Relaxed structures: TaNb5N6

Hydrostatic pressure was applied to TaNb5N6. The atoms and the lattice relaxed at each pressure.

TaNb5N6 (R32), relaxed in PBE (Quantum ESPRESSO):
{"group": "R32", "cell": {"a": 5.124, "c": 17.305}, "sites": [["N", "18f", 0.0002, 0.6695, 0.5832], ["Nb", "3a", 0, 0, 0], ["Nb", "6c", 0, 0, 0.1666], ["Nb", "6c", 0, 0, 0.3329], ["Ta", "3b", 0, 0, 0.5]]}

TaNb5N6 (R32), at 3 GPa, relaxed in PBE (Quantum ESPRESSO):
{"group": "R32", "cell": {"a": 5.107, "c": 17.258}, "sites": [["N", "18f", 0.0002, 0.6694, 0.5832], ["Nb", "3a", 0, 0, 0], ["Nb", "6c", 0, 0, 0.1666], ["Nb", "6c", 0, 0, 0.3329], ["Ta", "3b", 0, 0, 0.5]]}

TaNb5N6 (R32), at 6 GPa, relaxed in PBE (Quantum ESPRESSO):
{"group": "R32", "cell": {"a": 5.091, "c": 17.214}, "sites": [["N", "18f", 0.0002, 0.6694, 0.5832], ["Nb", "3a", 0, 0, 0], ["Nb", "6c", 0, 0, 0.1666], ["Nb", "6c", 0, 0, 0.3329], ["Ta", "3b", 0, 0, 0.5]]}

TaNb5N6 (R32), at 9 GPa, relaxed in PBE (Quantum ESPRESSO):
{"group": "R32", "cell": {"a": 5.075, "c": 17.171}, "sites": [["N", "18f", 0.0002, 0.6693, 0.5832], ["Nb", "3a", 0, 0, 0], ["Nb", "6c", 0, 0, 0.1666], ["Nb", "6c", 0, 0, 0.3329], ["Ta", "3b", 0, 0, 0.5]]}
